W3VSe2Te6 (Pm)

W3VSe2Te6 was derived from W3MoSe2Te6 (Pm; itself made from WTe2 by substitution) by replacing Mo by V.

The geometry is from PBE+D3(BJ) (VASP, 500 eV cutoff) under symmetry constraints. Single-point runs followed with SCAN (GPAW).

Computing times, on virtual CPUs of a shared server
Method | k-points | One run
PBE+D3(BJ) (VASP) | 5×9×3 | not given
SCAN (GPAW) | 5×9×3 | 6 min on 8 CPUs
One run is the wall time to compute the 12-atom cell from scratch, at fixed geometry with those k-points, plus any analysis of its bands, orbitals and charges, which differs between methods.

The density of states is a broadened average over interpolated bands, and can be 20% or more from the value at the Fermi level itself.

data_W3VSe2Te6
_symmetry_space_group_name_H-M 'Pm'
_symmetry_Int_Tables_number 6
_cell_length_a 6.27
_cell_length_b 3.412
_cell_length_c 13.008
_cell_angle_alpha 90
_cell_angle_beta 90.22
_cell_angle_gamma 90
loop_
_atom_site_label
_atom_site_fract_x
_atom_site_fract_y
_atom_site_fract_z
Se1 0.8927 0 0.3511
Se2 0.1133 0.5 0.8457
V1 0.9871 0.5 0.4803
Te1 0.7615 0.5 0.1038
Te2 0.2359 0 0.5985
Te3 0.7356 0.5 0.6465
Te4 0.2703 0 0.1508
Te5 0.6164 0 0.8771
Te6 0.3755 0.5 0.3807
W1 0.0122 0 0.9813
W2 0.3684 0.5 0.9978
W3 0.6313 0 0.4959

Property | PBE+D3(BJ) | SCAN
Formation energy (eV/atom) | −0.238 | n/a
Volume per atom (Å³) | 23.19 | n/a
Density of states within 0.4 eV of E_F (states/eV per atom) | 0.36 | 0.31

It has no band gap in PBE+D3(BJ), and the states at the Fermi level are mainly W d, Te p and V d. Local-orbital rev-vdW-DF2 in the program CP2K disagrees on the volume per atom, giving 25.11 Å³.